Relaxed structures: ThP2S6

One point defect at a time was put into ThP2S6: P vacancy; S vacancy (2-fold site); O interstitial. The perfect cell has 36 atoms. Its lattice was held, and the atoms relaxed.

ThP2S6 (P42/m), relaxed in HSE06:
{"group": "P4_2/m", "cell": {"a": 7.069, "c": 9.876}, "sites": [["P", "4j", 0.0588, 0.3515, 0], ["S", "4j", 0.1722, 0.8229, 0], ["S", "8k", 0.2087, 0.3225, 0.1713], ["Th", "2e", 0, 0, 0.25]]}

ThP2S6 (P42/m), relaxed in PBEsol:
{"group": "P4_2/m", "cell": {"a": 6.952, "c": 9.75}, "sites": [["P", "4j", 0.0626, 0.3503, 0], ["S", "4j", 0.1754, 0.1762, 0.5], ["S", "8k", 0.216, 0.3242, 0.1743], ["Th", "2e", 0, 0, 0.25]]}

ThP2S6 (P42/m), relaxed in r2SCAN+D3(BJ)-ATM:
{"group": "P4_2/m", "cell": {"a": 6.906, "c": 9.925}, "sites": [["P", "4j", 0.0627, 0.3502, 0], ["S", "4j", 0.1765, 0.178, 0.5], ["S", "8k", 0.2192, 0.3247, 0.1696], ["Th", "2e", 0, 0, 0.25]]}

A neutral P vacancy in ThP2S6 (P42/m), 36-atom cell, spin-polarized, relaxed in HSE06:
35
Lattice="-7.0687 7.0687 0 -7.0687 -7.0687 0 7.0687 0 9.8759" pbc="T T T"
S -7.968 -4.931 0
P -7.941 -2.836 0
S -6.169 -1.746 0
S -8.369 1.196 0
P -6.753 2.457 0
P -7.525 4.622 0
S -5.908 5.882 0
S -4.8 -5.414 0.987
S -8.88 -2.274 1.706
S -1.446 -2.111 1.715
S -5.722 2.214 1.7
Th -7.199 -0.123 2.416
Th 0.109 0.176 2.377
S -4.824 -1.392 3.214
S -2.252 1.497 3.165
S -9.309 1.528 3.323
S -4.824 5.645 3.282
S -1.23 -1.176 4.888
P -4.599 -0.337 4.919
P -2.461 0.449 4.877
S 1.241 1.294 4.89
S -8.298 -1.176 4.988
P 2.47 -0.337 4.957
P -9.53 0.449 4.999
S -5.828 1.294 4.986
S -4.824 -1.424 6.594
S -2.24 1.528 6.553
S -2.252 -5.572 6.711
S 2.245 -1.392 6.662
Th -0.13 -0.123 7.46
Th -6.96 0.176 7.499
S -1.812 -2.274 8.17
S 1.347 2.214 8.176
S -1.446 4.957 8.161
S -4.8 1.654 8.889

A neutral P vacancy in ThP2S6 (P42/m), 36-atom cell, spin-polarized, relaxed in PBEsol:
35
Lattice="-6.9515 6.9515 0 -6.9515 -6.9515 0 6.9515 0 9.7498" pbc="T T T"
S -7.841 -4.922 0
P -7.826 -2.807 0
S -6.036 -1.732 0
S -12.725 -1.132 0
S -8.253 1.163 0
P -6.611 2.411 0
P -7.407 4.564 0
S -4.693 -5.293 0.996
S -8.774 -2.259 1.711
S -1.452 -2.077 1.725
S -5.574 2.188 1.71
Th 0.102 0.198 2.347
Th -7.069 -0.121 2.385
S -4.722 -1.43 3.141
S -2.23 1.546 3.118
S -9.184 1.531 3.226
S -4.743 5.51 3.212
S -1.195 -1.18 4.819
P -2.415 0.467 4.822
S -8.147 -1.18 4.931
P -4.533 -0.36 4.85
P 2.419 -0.36 4.9
P -9.367 0.467 4.927
S -5.756 1.291 4.89
S 1.195 1.291 4.86
S -4.743 -1.441 6.538
S -2.233 1.531 6.524
S -2.23 -5.406 6.632
S 2.23 -1.43 6.609
Th -0.117 -0.121 7.365
Th -6.849 0.198 7.403
S -1.823 -2.259 8.039
S 1.378 2.188 8.04
S -1.452 4.874 8.025
S -4.693 1.659 8.753

A neutral P vacancy in ThP2S6 (P42/m), 36-atom cell, spin-polarized, relaxed in r2SCAN:
35
Lattice="-7.0159 7.0159 0 -7.0159 -7.0159 0 7.0159 0 9.9371" pbc="T T T"
S -7.95 -4.937 0
P -7.908 -2.832 0
S -6.115 -1.766 0
S -12.846 -1.179 0
S -8.316 1.186 0
P -6.68 2.431 0
P -7.468 4.597 0
S -4.752 -5.299 0.993
S -8.855 -2.269 1.704
S -1.455 -2.097 1.712
S -5.64 2.195 1.7
Th -7.147 -0.13 2.425
Th 0.119 0.189 2.384
S -4.781 -1.412 3.25
S -2.242 1.511 3.206
S -9.248 1.537 3.341
S -4.785 5.573 3.308
S -1.215 -1.188 4.927
P -2.434 0.45 4.916
S 1.237 1.305 4.911
S -8.231 -1.188 5.01
P -4.571 -0.346 4.956
P 2.445 -0.346 4.981
P -9.45 0.45 5.021
S -5.779 1.305 5.026
S -4.785 -1.443 6.629
S -2.232 1.537 6.596
S -2.242 -5.505 6.731
S 2.235 -1.412 6.687
Th -0.131 -0.13 7.512
Th -6.897 0.189 7.553
S -1.839 -2.269 8.233
S 1.376 2.195 8.237
S -1.455 4.919 8.225
S -4.752 1.717 8.945

A neutral P vacancy in ThP2S6 (P42/m), 36-atom cell, spin-polarized, relaxed in r2SCAN+D3(BJ)-ATM:
35
Lattice="-6.9061 6.9061 0 -6.9061 -6.9061 0 6.9061 0 9.9248" pbc="T T T"
S -7.872 -4.914 0
P -7.812 -2.807 0
S -6.006 -1.771 0
S -12.607 -1.147 0
S -8.187 1.163 0
P -6.542 2.392 0
P -7.346 4.533 0
S -4.661 -5.133 0.992
S -8.764 -2.246 1.698
S -1.457 -2.065 1.705
S -5.495 2.164 1.695
Th -7.027 -0.136 2.422
Th 0.118 0.21 2.374
S -2.225 1.528 3.22
S -4.692 -1.445 3.257
S -9.112 1.542 3.328
S -4.714 5.448 3.3
S -1.19 -1.194 4.922
P -2.394 0.451 4.919
S 1.214 1.304 4.914
S -8.096 -1.194 5.003
P -4.504 -0.362 4.954
P 2.402 -0.362 4.971
P -9.3 0.451 5.006
S -5.692 1.304 5.01
S -4.714 -1.458 6.625
S -2.206 1.542 6.596
S -2.225 -5.378 6.705
S 2.214 -1.445 6.668
Th -0.121 -0.136 7.503
Th -6.788 0.21 7.55
S -1.858 -2.246 8.227
S 1.411 2.164 8.23
S -1.457 4.841 8.22
S -4.661 1.773 8.932

A neutral S vacancy (2-fold site) in ThP2S6 (P42/m), 36-atom cell, relaxed in HSE06:
35
Lattice="-7.0687 7.0687 0 -7.0687 -7.0687 0 7.0687 0 9.8759" pbc="T T T"
P -7.392 -2.597 0.042
S -5.814 -1.285 0.015
S -1.276 1.259 0.013
S -5.872 5.82 0.001
P -6.577 -4.713 0.28
S -8.504 -2.312 1.702
S -1.484 -2.289 1.679
S -5.609 2.283 1.669
Th -0.091 0.004 2.399
Th -7.076 -0.006 2.46
S -4.786 5.733 3.114
S -9.33 1.533 3.207
S -2.322 1.48 3.245
S -4.81 -1.478 3.278
P 2.46 -0.328 4.845
S 1.177 1.265 4.845
S -8.353 -1.155 4.933
S -1.263 -1.222 4.893
P -2.502 0.408 4.939
P -9.566 0.487 4.904
S -5.823 1.242 4.939
P -4.613 -0.404 4.964
S 2.264 -1.448 6.505
S -2.31 -5.526 6.6
S -2.267 1.447 6.638
S -4.825 -1.433 6.668
Th -0.003 -0.052 7.403
Th -7.084 0.101 7.461
S -1.342 -2.414 8.186
S 1.454 2.253 8.157
S -1.472 4.822 8.156
S -5.433 2.101 8.47
P -0.43 4.578 9.847
S -1.222 1.222 9.856
P 0.402 2.468 9.852

A neutral S vacancy (2-fold site) in ThP2S6 (P42/m), 36-atom cell, relaxed in PBEsol:
35
Lattice="-6.9515 6.9515 0 -6.9515 -6.9515 0 6.9515 0 9.7498" pbc="T T T"
P -7.287 -2.557 0.042
S -5.688 -1.253 0.012
S -1.297 1.231 0.002
S -5.748 5.746 0
P -6.447 -4.664 0.284
S -8.41 -2.286 1.706
S -1.51 -2.261 1.679
S -5.463 2.26 1.677
Th -6.956 -0.003 2.425
Th -0.089 0.004 2.376
S -9.193 1.548 3.124
S -4.701 5.576 3.059
S -4.712 -1.492 3.203
S -2.296 1.502 3.177
S -1.232 -1.232 4.838
P 2.413 -0.352 4.792
P -9.4 0.507 4.837
S 1.139 1.264 4.793
S -8.199 -1.157 4.878
P -4.548 -0.418 4.903
P -2.454 0.426 4.882
S -5.741 1.255 4.872
S -2.281 -5.365 6.529
S 2.252 -1.469 6.466
S -4.745 -1.455 6.612
S -2.242 1.475 6.587
Th -0.001 -0.05 7.312
Th -6.972 0.114 7.365
S 1.49 2.225 8.025
S -1.486 4.733 8.013
S -1.358 -2.398 8.051
S -5.275 2.066 8.356
S -1.225 1.194 9.728
P 0.428 2.422 9.725
P -0.444 4.514 9.716

A neutral S vacancy (2-fold site) in ThP2S6 (P42/m), 36-atom cell, relaxed in r2SCAN:
35
Lattice="-7.0159 7.0159 0 -7.0159 -7.0159 0 7.0159 0 9.9371" pbc="T T T"
P -7.354 -2.569 0.043
S -5.755 -1.276 0.014
S -1.288 1.243 0.008
S -5.806 5.777 0
P -6.525 -4.684 0.277
S -8.475 -2.296 1.703
S -1.501 -2.276 1.674
S -5.532 2.273 1.666
Th -0.084 0.005 2.416
Th -7.022 -0.002 2.475
S -9.275 1.544 3.232
S -4.752 5.637 3.162
S -4.767 -1.492 3.305
S -2.309 1.494 3.273
S -1.25 -1.231 4.926
P 2.437 -0.345 4.883
P -9.488 0.489 4.932
S 1.176 1.271 4.873
S -8.284 -1.164 4.964
P -4.583 -0.411 4.994
P -2.475 0.415 4.969
S -5.777 1.253 4.971
S -2.297 -5.453 6.623
S 2.258 -1.462 6.551
S -4.783 -1.454 6.695
S -2.257 1.47 6.665
Th -0.004 -0.049 7.452
Th -7.027 0.107 7.507
S 1.478 2.243 8.218
S -1.484 4.78 8.214
S -1.371 -2.397 8.25
S -5.365 2.103 8.531
S -1.227 1.215 9.916
P 0.415 2.445 9.911
P -0.434 4.551 9.905

A neutral S vacancy (2-fold site) in ThP2S6 (P42/m), 36-atom cell, relaxed in r2SCAN+D3(BJ)-ATM:
35
Lattice="-6.9061 6.9061 0 -6.9061 -6.9061 0 6.9061 0 9.9248" pbc="T T T"
P -7.252 -2.529 0.048
S -5.639 -1.258 0.016
S -12.595 -1.207 0
P -6.418 -4.621 0.278
S -8.384 -2.266 1.699
S -1.515 -2.246 1.664
S -5.399 2.249 1.659
Th -0.079 0.014 2.412
Th -6.908 0.001 2.47
S -9.153 1.546 3.218
S -4.676 5.494 3.171
S -4.684 -1.513 3.308
S -2.284 1.512 3.275
S -1.224 -1.233 4.922
P 2.395 -0.365 4.88
P -9.339 0.491 4.92
S 1.159 1.27 4.87
S -8.143 -1.166 4.959
P -4.514 -0.42 4.99
P -2.432 0.424 4.964
S -5.686 1.26 4.964
S 2.234 -1.487 6.545
S -2.271 -5.32 6.596
S -4.7 -1.467 6.687
S -2.228 1.491 6.652
Th -0.002 -0.048 7.443
Th -6.917 0.119 7.495
S -1.389 -2.369 8.249
S 1.504 2.216 8.212
S -1.492 4.7 8.203
S -5.234 2.084 8.535
S -1.224 1.195 9.902
S 5.604 1.219 9.922
P 0.43 2.408 9.898
P -0.437 4.488 9.891

A neutral O interstitial in ThP2S6 (P42/m), 36-atom cell, relaxed in HSE06:
37
Lattice="-7.0687 7.0687 0 -7.0687 -7.0687 0 7.0687 0 9.8759" pbc="T T T"
S -5.832 -1.31 0.022
S -1.291 1.273 0.021
P -6.66 2.474 0.085
P -7.544 4.556 0.09
S -5.569 -4.769 1.575
S -8.627 -2.338 1.566
S -1.446 -2.284 1.827
S -5.685 2.243 1.818
Th -7.182 -0.077 2.427
Th 0.053 0.035 2.43
S -4.803 -1.385 3.217
S -9.405 1.448 3.194
S -2.277 1.43 3.205
S -4.806 5.551 3.194
S -8.469 -1.314 4.9
P 2.479 -0.443 4.872
P -9.609 0.371 4.873
S 1.352 1.25 4.898
S -1.043 -1.093 4.965
P -4.952 -0.551 5.017
P -2.164 0.607 5.013
S -6.151 1.093 4.96
O -3.576 0.078 5.535
S -1.656 1.897 6.447
S -5.395 -1.857 6.46
S -2.4 -5.611 6.562
S 2.323 -1.524 6.561
Th -7.312 -0.083 7.431
Th 0.184 0.046 7.425
S -1.408 -2.212 8.065
S -5.708 2.168 8.073
S 1.585 2.32 8.339
S -1.654 4.72 8.348
P 0.377 -4.61 9.795
P -0.428 -2.499 9.791
S -1.203 1.218 9.848
S 1.141 5.807 9.851

A neutral O interstitial in ThP2S6 (P42/m), 36-atom cell, relaxed in PBEsol:
37
Lattice="-6.9515 6.9515 0 -6.9515 -6.9515 0 6.9515 0 9.7498" pbc="T T T"
S -5.697 -1.306 0.023
S -1.297 1.215 0.024
P -6.542 2.397 0.072
P -7.467 4.459 0.102
S -8.548 -2.328 1.543
S -5.435 -4.705 1.603
S -5.552 2.183 1.805
S -1.479 -2.296 1.858
Th -7.058 -0.119 2.39
Th 0.043 -0.001 2.405
S -9.289 1.375 3.119
S -2.176 1.567 3.112
S -4.755 5.313 3.121
S -4.597 -1.241 3.176
S -8.292 -1.403 4.843
P 2.424 -0.562 4.801
P -9.445 0.287 4.808
S 1.336 1.173 4.821
S -1.155 -1.044 4.914
P -2.098 0.781 4.946
S -6.188 1.146 4.892
P -4.849 -0.399 4.972
O -3.566 0.435 5.513
S -1.458 2.058 6.349
S -5.161 -1.752 6.422
S -2.415 -5.559 6.502
S 2.254 -1.633 6.503
Th -7.2 -0.115 7.349
Th 0.177 0.028 7.317
S -1.407 -2.222 7.907
S -5.554 2.095 7.957
S 1.593 2.29 8.19
S -1.721 4.626 8.244
P 0.402 -4.573 9.679
P -0.437 -2.478 9.652
S -1.218 1.142 9.71
S 1.134 5.681 9.727

A neutral O interstitial in ThP2S6 (P42/m), 36-atom cell, relaxed in r2SCAN:
37
Lattice="-7.0159 7.0159 0 -7.0159 -7.0159 0 7.0159 0 9.9371" pbc="T T T"
S -5.768 -1.3 0.015
S -1.302 1.266 0.015
P -6.596 2.452 0.084
P -7.499 4.53 0.089
S -5.504 -4.726 1.574
S -8.587 -2.322 1.564
S -1.469 -2.274 1.824
S -5.607 2.236 1.816
Th -7.114 -0.08 2.442
Th 0.039 0.043 2.445
S -9.333 1.46 3.216
S -4.771 5.493 3.216
S -4.742 -1.415 3.259
S -2.293 1.45 3.251
S -8.408 -1.324 4.925
P 2.454 -0.443 4.895
P -9.53 0.377 4.896
S 1.343 1.266 4.923
S -1.036 -1.095 4.99
S -6.092 1.092 4.986
P -4.913 -0.573 5.057
P -2.151 0.615 5.054
O -3.547 0.061 5.61
S -5.36 -1.889 6.498
S -1.652 1.916 6.488
S -2.383 -5.54 6.584
S 2.308 -1.538 6.583
Th -7.258 -0.085 7.475
Th 0.184 0.051 7.47
S -1.43 -2.199 8.123
S -5.634 2.158 8.132
S 1.608 2.308 8.401
S -1.674 4.682 8.41
P -0.436 -2.472 9.847
P 0.384 -4.58 9.851
S -1.206 1.207 9.911
S 1.145 5.77 9.914
